Computed properties of CoNiPt2Se8 (P1)

This crystal was modelled from CoPtSe4 (P2/m) by rearranging the Co and Pt atoms into a pattern of space group P1, then replacing 50% of the Co by Ni in an ordered pattern.

The geometry is from r2SCAN+rVV10 (500 eV cutoff). Single-point runs followed with the hybrid HSE06.

Computing times, on virtual CPUs of a shared AMD EPYC server
Method | k-points | One run
r2SCAN+rVV10 | 5×5×4 | 3.7 min on 8 CPUs
r2SCAN | 5×5×4 | 3.1 min on 4 CPUs
HSE06 | 5×5×4 | 4.2 min on 16 CPUs
One run is the wall time to compute the 24-atom cell from scratch, at fixed geometry with those k-points, plus any analysis of its bands, orbitals and charges, which differs between methods.

The properties listed below are for a state with no moment on Co or Ni. HSE06 tends to make a metal's bands too wide and its moments too large, so a GGA is often nearer to measurement. The density of states is a broadened average over interpolated bands, and can be 20% or more from the value at the Fermi level itself.

The crystal is triclinic, P1 (No. 1), with a = 8.052 Å, b = 8.112 Å, c = 8.851 Å, α = 111.0°, β = 110.7°, γ = 102.5°. Its sites are Ni (0.004, 0.999, 0.002), (0.495, 0.499, 0.996); Co (0.248, 0.253, 0.502), (0.129, 0.623, 0.751); Pt (0.754, 0.749, 0.502), (0.369, 0.875, 0.246), (0.622, 0.127, 0.751), (0.879, 0.374, 0.252); Se (0.036, 0.708, 0.986), (0.279, 0.966, 0.501), (0.534, 0.215, 0.002), (0.802, 0.459, 0.512), (0.966, 0.285, 0.998), (0.217, 0.540, 0.511), (0.451, 0.779, 0.988), (0.713, 0.046, 0.498), (0.171, 0.342, 0.747), (0.414, 0.578, 0.242), (0.675, 0.837, 0.760), (0.930, 0.083, 0.255), (0.568, 0.417, 0.746), (0.828, 0.663, 0.240), (0.093, 0.910, 0.758), (0.323, 0.171, 0.254).

Method | Formation energy (eV/atom) | Volume per atom (Å³) | Density of states within 0.4 eV of E_F (states/eV per atom)
r2SCAN+rVV10 | −0.389 | 19.33 | 0.26
HSE06 | n/a | n/a | 0.16

It has no band gap in r2SCAN+rVV10. It has none in HSE06 either.

Its r2SCAN+rVV10 energy of mixing from CoPtSe4 and NiPtSe4 in the P1 structure is −8 meV/atom.